Relaxed structures: V2O5

In V2O5, every V atom was replaced by Nb or Ta. Each began in the structure of V2O5, and the atoms and the lattice relaxed within its symmetry.

V2O5 (Pmmn), relaxed in LAK (VASP):
{"group": "Pmmn", "origin": 2, "cell": {"a": 3.574, "b": 11.671, "c": 4.262}, "sites": [["O", "2a", 0.25, 0.25, 0.9916], ["O", "4e", 0.25, 0.1032, 0.5083], ["O", "4e", 0.25, 0.568, 0.0068], ["V", "4e", 0.25, 0.1016, 0.8856]]}

V2O5 (Pmmn), relaxed in BLYP (SIESTA) (doubtful: it relaxed to a cell whose proportions differ from the given one's by over 8%):
{"group": "Pmmn", "origin": 2, "cell": {"a": 3.582, "b": 11.714, "c": 4.879}, "sites": [["O", "2a", 0.25, 0.25, 0.0031], ["O", "4e", 0.25, 0.1083, 0.5645], ["O", "4e", 0.25, 0.5689, 0.0034], ["V", "4e", 0.25, 0.103, 0.8925]]}

Nb2O5 (Pmmn), relaxed in LAK (VASP):
{"group": "Pmmn", "origin": 2, "cell": {"a": 3.871, "b": 13.124, "c": 4.055}, "sites": [["Nb", "4e", 0.25, 0.104, 0.9222], ["O", "2a", 0.25, 0.25, 0.9837], ["O", "4e", 0.25, 0.1017, 0.4783], ["O", "4e", 0.25, 0.5648, 0.0079]]}

Nb2O5 (Pmmn), relaxed in BLYP (SIESTA):
{"group": "Pmmn", "origin": 2, "cell": {"a": 3.877, "b": 13.202, "c": 4.035}, "sites": [["Nb", "4e", 0.25, 0.1046, 0.9354], ["O", "2a", 0.25, 0.25, 0.9895], ["O", "4e", 0.25, 0.103, 0.4871], ["O", "4e", 0.25, 0.5652, 0.0042]]}

Ta2O5 (Pmmn), relaxed in LAK (VASP):
{"group": "Pmmn", "origin": 2, "cell": {"a": 3.844, "b": 13.114, "c": 3.916}, "sites": [["O", "2a", 0.25, 0.25, 0.9904], ["O", "4e", 0.25, 0.102, 0.4863], ["O", "4e", 0.25, 0.5647, 0.0046], ["Ta", "4e", 0.25, 0.1049, 0.9573]]}

Ta2O5 (Pmmn), relaxed in BLYP (SIESTA):
{"group": "Pmmn", "origin": 2, "cell": {"a": 3.884, "b": 13.25, "c": 3.936}, "sites": [["O", "2a", 0.25, 0.25, 0.9919], ["O", "4e", 0.25, 0.1027, 0.4882], ["O", "4e", 0.25, 0.5649, 0.0037], ["Ta", "4e", 0.25, 0.1049, 0.964]]}

Ta2O5 (Pmmn), held on the lattice of V2O5, relaxed in r2SCAN (VASP):
{"group": "Pmmn", "origin": 2, "cell": {"a": 3.549, "b": 11.588, "c": 4.273}, "sites": [["O", "2a", 0.25, 0.25, 0.9049], ["O", "4e", 0.25, 0.0958, 0.4054], ["O", "4e", 0.25, 0.5743, 0.0173], ["Ta", "4e", 0.25, 0.0936, 0.8198]]}

Ta2O5 (Pmmn), held on the lattice of V2O5, relaxed in LAK (VASP):
{"group": "Pmmn", "origin": 2, "cell": {"a": 3.574, "b": 11.67, "c": 4.262}, "sites": [["O", "2a", 0.25, 0.25, 0.9245], ["O", "4e", 0.25, 0.0982, 0.412], ["O", "4e", 0.25, 0.5726, 0.0184], ["Ta", "4e", 0.25, 0.0959, 0.8275]]}

Ta2O5 (Pmmn), held on the lattice of V2O5, relaxed in BLYP (SIESTA) (doubtful: it relaxed to a cell whose proportions differ from the given one's by over 8%):
{"group": "Pmmn", "origin": 2, "cell": {"a": 3.583, "b": 11.706, "c": 4.903}, "sites": [["O", "2a", 0.25, 0.25, 0.8937], ["O", "4e", 0.25, 0.095, 0.4476], ["O", "4e", 0.25, 0.5718, 0.0319], ["Ta", "4e", 0.25, 0.0924, 0.8092]]}
